Relaxed structures: Cu2NCl

In Cu2NCl, every Cl atom was replaced by F, Br or I. Each began in the structure of Cu2NCl, and the atoms and the lattice relaxed within its symmetry.

Cu2NBr (P-4m2), held on the lattice of Cu2NCl, relaxed in PBE (GPAW):
{"group": "P-4m2", "cell": {"a": 3.15, "c": 6.084}, "sites": [["Br", "1b", 0.5, 0.5, 0], ["Cu", "2g", 0, 0.5, 0.6755], ["N", "1c", 0.5, 0.5, 0.5]]}
